CuAsSe (P21/m)

This crystal was built from AgAsSe (P21) by replacing Ag by Cu.

Method
VASP relaxed the cell in r2SCAN, with PBE PAW potentials (Cu, As, Se), a 500 eV cutoff, Gaussian smearing of 0.1 eV. That geometry also served for the hybrid HSE06 (VASP). A copy was also relaxed with PBEsol (GPAW).

Computing times, on virtual CPUs of a shared AMD EPYC server
Method | k-points | One run
r2SCAN (VASP) | 9×9×4 | not given
r2SCAN (GPAW) | 9×9×4 | 5.1 min on 6 CPUs
PBEsol (GPAW) | 9×9×4 | 2.8 min on 4 CPUs
HSE06 (VASP) | 8×8×4 | not given
One run is the wall time to compute the 6-atom cell from scratch, at fixed geometry with those k-points, plus any analysis of its bands, orbitals and charges, which differs between methods. HSE06 (VASP) takes its exact exchange from every second k-point along each axis.

A machine-learned potential finds that this structure, once disturbed, distorts and gains at least 44 meV per atom. HSE06 tends to make a metal's bands too wide and its moments too large, so a GGA is often nearer to measurement. The density of states is a broadened average over interpolated bands, and can be 20% or more from the value at the Fermi level itself. A review of the runs doubts the formation energy from r2SCAN (VASP), as the cell's symmetry or starting geometry may have kept it from a lower structure. A review of the runs doubts the formation energy from HSE06 (VASP), as the result may owe much to the strain of another method's geometry.

Structure
The crystal is monoclinic (P21/m). Its primitive cell in JSON:
{"lattice_angstrom": [[3.6638, 0.0, 0.1686], [0.0, 3.6013, 0.0], [-0.0141, 0.0, 8.2108]], "species": ["As", "As", "Se", "Se", "Cu", "Cu"], "fractional": [[0.2825, 0.6568, 0.0478], [0.7175, 0.1568, 0.9522], [0.2315, 0.6568, 0.6441], [0.7685, 0.1568, 0.3559], [0.2708, 0.6568, 0.3431], [0.7292, 0.1568, 0.6569]]}

Properties
Formation energy (eV/atom): r2SCAN gives 0.004, PBEsol gives −0.005
Volume per atom (Å³): r2SCAN gives 18.06, PBEsol gives 17.42
Density of states at E_F (states/eV per atom): r2SCAN gives 0.55, HSE06 gives 0.44, PBEsol gives 0.52

It has no band gap in r2SCAN, and the states at the Fermi level are mainly Se p and Cu d. It has none in HSE06 either. The machine-learned potential SevenNet-0 has no result, as it relaxes the crystal to another structure.